Relaxed structures: PdSe2

In PdSe2, one Pd atom in 12 was replaced by Co, Ag or Pt. All runs used one cell of 36 atoms, in which the atoms and the lattice relaxed.

Co substituting for Pd in PdSe2 (P21/c), 1 in 12, relaxed in rVV10:
36
Lattice="-5.5572 6.0055 -4.6574 -5.5937 -6.0831 -4.6831 -6.6149 -6.0552 6.0474" pbc="T T T"
Pd -12.403 -3.094 -6.541
Se -8.074 0.616 -6.11
Se -9.978 -2.392 -5.158
Pd -5.575 -0.039 -4.67
Pd -9.593 -6.106 -4.189
Pd -9.626 -0.054 -4.193
Se -5.316 -3.856 -3.807
Se -5.181 2.268 -3.665
Se -9.299 -3.767 -3.233
Se -9.276 2.275 -3.237
Se -7.087 -6.766 -2.913
Se -13.369 -3.788 -2.786
Se -7.188 -0.723 -2.841
Se -11.284 -6.777 -2.391
Se -11.259 -0.748 -2.361
Pd -2.797 -3.042 -2.342
Pd -2.779 3.003 -2.329
Se -15.527 -6.777 -2.042
Pd -6.857 -3.074 -1.913
Pd -10.909 -3.058 -1.381
Se -2.239 0.644 -1.251
Se -6.507 -5.385 -0.932
Se -6.482 0.645 -0.902
Se -10.578 -5.41 -0.452
Se -4.396 -2.344 -0.507
Se -10.679 0.633 -0.381
Se -8.489 -8.407 -0.056
Se -8.467 -2.366 -0.06
Co 0 0 0
Se -12.585 -8.401 0.372
Se -12.45 -2.276 0.514
Pd -8.14 -6.078 0.9
Pd -8.173 -0.026 0.896
Se -7.787 -3.741 1.864
Se -9.692 -6.748 2.816
Pd -5.362 -3.038 3.248

Ag substituting for Pd in PdSe2 (P21/c), 1 in 12, relaxed in rVV10:
36
Lattice="-5.5873 6.0994 -4.6604 -5.5953 -6.1231 -4.6698 -6.6941 -6.112 6.144" pbc="T T T"
Se -8.068 0.67 -6.05
Se -10.012 -2.381 -5.159
Pd -5.591 -0.012 -4.665
Pd -9.697 -6.122 -4.159
Pd -9.685 -0.028 -4.214
Se -5.333 2.356 -3.748
Se -5.177 -3.648 -3.589
Se -9.336 -3.768 -3.219
Se -9.38 2.335 -3.217
Se -7.228 -0.703 -2.809
Se -7.32 -6.849 -2.712
Se -13.455 -3.788 -2.734
Se -11.319 -6.815 -2.304
Pd -2.798 -3.062 -2.335
Se -11.278 -0.714 -2.331
Pd -2.794 3.05 -2.33
Se -15.357 -6.861 -1.825
Pd -6.898 -3.041 -1.804
Pd -6.902 3.03 -1.822
Pd -10.979 -3.095 -1.382
Se -2.519 0.725 -1.361
Se -6.599 -5.422 -0.856
Se -6.557 0.679 -0.883
Se -4.422 -2.348 -0.453
Se -10.557 0.713 -0.475
Se -10.649 -5.433 -0.377
Se -8.496 -8.471 0.03
Se -8.54 -2.368 0.033
Ag 0 0 0
Se -12.699 -2.488 0.403
Se -12.544 -8.492 0.562
Pd -8.192 -6.108 1.027
Pd -8.18 -0.014 0.973
Se -7.865 -3.755 1.973
Se -9.809 -6.806 2.864
Pd -5.379 -3.043 3.305

Pt substituting for Pd in PdSe2 (P21/c), 1 in 12, relaxed in rVV10:
36
Lattice="-6.2748 5.8704 -5.334 -6.2694 -5.8607 -5.3348 -6.4889 -5.862 5.7045" pbc="T T T"
Se -8.945 0.666 -7.041
Se -10.965 -2.268 -6.154
Pd -6.272 0.005 -5.334
Pd -10.515 0.011 -5.2
Pd -14.764 -5.853 -5.076
Se -5.841 -3.583 -4.401
Se -5.814 2.281 -4.381
Se -10.085 -3.581 -4.273
Se -10.082 2.299 -4.26
Se -14.33 -3.564 -4.141
Se -7.823 -6.505 -3.496
Se -7.835 -0.643 -3.485
Se -12.091 -6.508 -3.367
Se -12.092 -0.645 -3.368
Se -16.325 -6.495 -3.225
Pd -3.135 -2.93 -2.667
Pd -3.137 2.935 -2.667
Pd -7.393 -2.927 -2.542
Pd -7.382 2.939 -2.545
Pd -11.64 -2.925 -2.422
Se -2.708 0.642 -1.739
Se -6.941 -5.207 -1.596
Se -6.942 0.655 -1.597
Se -11.198 -5.209 -1.479
Se -11.21 0.652 -1.468
Se -4.703 -2.288 -0.824
Se -8.952 -8.151 -0.704
Se -8.948 -2.271 -0.692
Se -13.219 -8.133 -0.583
Se -13.193 -2.27 -0.564
Pt 0 0 0
Pd -4.269 0.001 0.112
Pd -8.518 -5.864 0.235
Se -8.068 -3.584 1.19
Se -10.088 -6.519 2.076
Pd -5.381 -2.93 2.915
